Tetragonal Ge2F2ClI from first principles

Ge2F2ClI was modelled from Pb2F2ClI (P4mm; itself made from PbFI by substitution) by replacing Pb by Ge.

Method
We optimised the atoms and lattice with plane-wave rev-vdW-DF2 in Quantum ESPRESSO, keeping the symmetry. We then ran the hybrid HSE06 (PySCF) and rSCAN (VASP) on the result.

Computing times, on virtual CPUs of a shared server
Method | k-points | One run
rev-vdW-DF2 (Quantum ESPRESSO) | 6×6×3 | 3.8 min on 2 CPUs
rSCAN (VASP) | 6×6×3 | not given
HSE06 (PySCF) | 4×4×2 | not given
One run is the wall time to compute the 6-atom cell from scratch, at fixed geometry with those k-points, plus any analysis of its bands, orbitals and charges, which differs between methods.

A machine-learned potential finds that this structure, once disturbed, distorts and gains at least 68 meV per atom. Spin-orbit coupling is left out of the properties listed below, though the crystal holds I. The formation energy's elemental references include the I2 molecule.

Structure
{"space_group": "P4mm (No. 99)", "abc_angstrom": [3.804, 3.804, 8.251], "angles": [90, 90, 90], "sites": [["F", "2c", 0, 0.5, 0.0106], ["Cl", "1a", 0, 0, 0.3122], ["I", "1b", 0.5, 0.5, 0.6495], ["Ge", "1a", 0, 0, 0.8401], ["Ge", "1b", 0.5, 0.5, 0.1769]]}

Properties
Property | Method and value
Band gap (eV) | rev-vdW-DF2 gives 1.55, HSE06 gives 2.28, rSCAN gives 1.93
Formation energy (eV/atom) | rev-vdW-DF2 gives −1.381
Volume per atom (Å³) | rev-vdW-DF2 gives 19.90
Harmonic-mean electron mass (m_e) | rev-vdW-DF2 gives 0.406, rSCAN gives 0.422
Highest TO phonon at Γ (cm⁻¹) | rev-vdW-DF2 gives 293

In rev-vdW-DF2 the gap is indirect; the valence edge is mainly I p; the conduction edge is mainly Ge p.

Stability
At 0 K, rev-vdW-DF2 finds it unstable, with imaginary vibration at the zone centre (down to 143i cm⁻¹).